Relaxed structures: AgGa7

One point defect at a time was put into AgGa7: Ga interstitial; H interstitial. The perfect cell has 32 atoms. Its lattice was held, and the atoms relaxed.

A neutral Ga interstitial in AgGa7 (Fm-3m), 32-atom cell, relaxed in PBEsol (doubtful: a reported test of magnetic order or of stability may not show what is said of it):
33
Lattice="0 0 8.2267 0 -8.2267 0 8.2267 0 0" pbc="T T T"
Ga 4.145 -8.214 0.021
Ag 8.223 -0.046 0.037
Ga 6.214 -6.247 0.124
Ag 4.185 -3.969 0.09
Ga 2.107 -1.965 0.551
Ga 2.084 -4.703 1.513
Ga 2.074 -7.645 1.844
Ga 6.188 -4.046 1.911
Ga 6.294 -0.136 2.038
Ga 4.266 -6.152 2.067
Ga 4.299 -1.988 2.132
Ga 8.136 -6.147 2.194
Ga 0.001 -2.249 2.159
Ga 2.134 -1.464 3.606
Ga 6.127 -6.365 4.035
Ga 1.994 -3.975 3.98
Ga 4.56 -4.096 4.127
Ag 4.149 -8.128 4.244
Ag 7.642 -4.144 4.197
Ga 8.185 -0.084 4.15
Ga 6.135 -1.871 4.254
Ga 1.989 -6.534 4.505
Ga 8.047 -6.193 6.09
Ga 4.174 -6.114 6.207
Ga 8.166 -2.224 6.151
Ga 4.221 -2.069 6.208
Ga 6.178 -8.168 6.271
Ga 2.024 -0.613 6.288
Ga 6.097 -4.232 6.404
Ga 2.112 -3.816 6.577
Ga 1.97 -6.425 7.583
Ga 8.21 -4.196 8.217
Ga 6.278 -2.021 8.163

A neutral H interstitial in AgGa7 (Fm-3m), 32-atom cell, relaxed in PBEsol:
{"group": "R3m", "cell": {"a": 11.634, "c": 14.249}, "sites": [["Ag", "3a", 0, 0, 0.0058], ["Ag", "9b", 0.0032, 0.5016, 0.0052], ["Ga", "3a", 0, 0, 0.5153], ["Ga", "9b", 0.0027, 0.5013, 0.5004], ["Ga", "9b", 0.0837, 0.1673, 0.1717], ["Ga", "9b", 0.0839, 0.1677, 0.6736], ["Ga", "9b", 0.1685, 0.0843, 0.8372], ["Ga", "9b", 0.1828, 0.0914, 0.3329], ["Ga", "18c", 0.0865, 0.4183, 0.1704], ["Ga", "18c", 0.0866, 0.4173, 0.6694], ["H", "3a", 0, 0, 0.3771]]}
